Monoclinic Ba4Zn2AsP3 from first principles

This crystal was derived from Ba2ZnAs2 (Ibam) by replacing 75% of the As by P in an ordered pattern.

HSE06: hybrid DFT (our DFT code), gave the structure
r2SCAN: meta-GGA DFT (our DFT code), relaxed for itself
PET-MAD-S 1.6+D3(BJ): machine-learned potential, relaxed for itself

Computing times, on virtual CPUs of a shared AMD EPYC server
Method | k-points | One run
HSE06 (our DFT code) | 3×3×3 | 98 s on 1 CPU
r2SCAN (our DFT code) | 5×5×5 | 1.9 min on 1 CPU
GLLB-SC (GPAW) | 5×5×5 | not given
PET-MAD-S 1.6+D3(BJ) | n/a | under 1 s on 1 CPU
One run is the wall time to compute the 10-atom cell from scratch, at fixed geometry with those k-points, plus any analysis of its bands, orbitals and charges, which differs between methods. Semilocal runs correct the energies, forces and stresses of HSE06 (our DFT code) for a coarse k-mesh, and a single run's time leaves them out.

The formation energy's elemental references include orthorhombic P. The HSE06 k-mesh is coarse, which can put its gap about 0.05 eV off.

The crystal is monoclinic (Cm). Its primitive cell in JSON:
{"lattice_angstrom": [[-3.4542, 6.6439, 3.2238], [3.4542, -6.6439, 3.2238], [3.3738, 6.6031, -3.2238]], "species": ["Zn", "Zn", "P", "P", "P", "As", "Ba", "Ba", "Ba", "Ba"], "fractional": [[0.7474, 0.7431, 0.0002], [0.2571, 0.2527, 0.0002], [0.606, 0.7, 0.306], [0.3952, 0.2994, 0.6947], [0.1051, 0.8044, 0.9095], [0.8918, 0.2016, 0.0935], [0.8598, 0.6977, 0.5575], [0.1412, 0.3056, 0.4468], [0.6361, 0.1893, 0.8254], [0.3602, 0.8061, 0.1663]]}

Property | HSE06 | r2SCAN | PET-MAD-S 1.6+D3(BJ)
Band gap (eV) | 1.25 | 0.94 | n/a
Formation energy (eV/atom) | −1.060 | −1.120 | −1.157
Volume per atom (Å³) | 29.16 | 29.20 | 28.25
Bulk modulus (GPa) | n/a | n/a | 47

In HSE06 the gap is indirect. GLLB-SC in the program GPAW disagrees on the band gap, giving 1.70 eV. PBEsol in our DFT code disagrees on the band gap, giving 0.54 eV.

At 0 K, HSE06 finds no imaginary vibration at the zone centre.